Relaxed structures: LiGaO2

In LiGaO2, a fraction x of the Ga atoms was replaced by Al. Every composition used one cell of 12 atoms with 3 of these sites, and the atoms and the lattice relaxed.

Li3AlGa2O6 (C2/m), relaxed in PBE (CP2K):
{"group": "C2/m", "cell": {"a": 5.056, "b": 8.758, "c": 5.154, "beta": 109.09}, "sites": [["Al", "2c", 0, 0, 0.5], ["Ga", "4h", 0, 0.3332, 0.5], ["Li", "2b", 0, 0.5, 0], ["Li", "4g", 0, 0.1646, 0], ["O", "4i", 0.2478, 0, 0.2802], ["O", "8j", 0.2342, 0.1607, 0.7213]]}
